Computed properties of Na2LiInP2 (P-4m2)

This crystal was derived from Na2AgInP2 (P-4m2; itself made from NaZnAs by substitution) by replacing Ag by Li.

We optimised the atoms and lattice with plane-wave PBE in VASP, keeping the symmetry. We then ran the hybrid HSE03 (VASP) on the result. For comparison we relaxed it with the machine-learned potential PET-OMAD-S and MS2 (GPAW).

Computing times, on virtual CPUs of a shared server
Method | k-points | One run
PBE (VASP) | 6×6×3 | not given
MS2 (GPAW) | 6×6×3 | 64 s on 2 CPUs
HSE03 (VASP) | 3×3×2 | not given
PET-OMAD-S | n/a | under 1 s on 1 CPU
One run is the wall time to compute the 6-atom cell from scratch, at fixed geometry with those k-points, plus any analysis of its bands, orbitals and charges, which differs between methods.

The formation energy's elemental references include orthorhombic P.

The crystal is tetragonal, P-4m2 (No. 115), with a = 4.214 Å, c = 7.082 Å. Its sites are Na 2g (1/2, 0, 0.362); P 2g (0, 1/2, 0.222); Li 1a (0, 0, 0); In 1b (1/2, 1/2, 0).

Property | Method and value
Band gap (eV) | PBE gives 0.45, HSE03 gives 1.00, MS2 gives 0.96
Formation energy (eV/atom) | PBE gives −0.484, PET-OMAD-S gives −0.483, MS2 gives −0.536
Volume per atom (Å³) | PBE gives 20.96, PET-OMAD-S gives 20.32, MS2 gives 20.35
Bulk modulus (GPa) | PBE gives 38, PET-OMAD-S gives 39
Harmonic-mean electron mass (m_e) | PBE gives 0.080, MS2 gives 0.123
Harmonic-mean hole mass (m_e) | MS2 gives 0.31
Shear modulus (GPa) | PBE gives 23, PET-OMAD-S gives 25
Debye temperature from elasticity (K) | PBE gives 329, PET-OMAD-S gives 339

In PBE the gap is direct; the valence edge is mainly P p; the conduction edge is mainly P s and In s.

At 0 K, PBE finds no imaginary vibration at the zone centre, though PET-OMAD-S finds it unstable, with imaginary vibration in a supercell of 24 atoms (down to 83i cm⁻¹).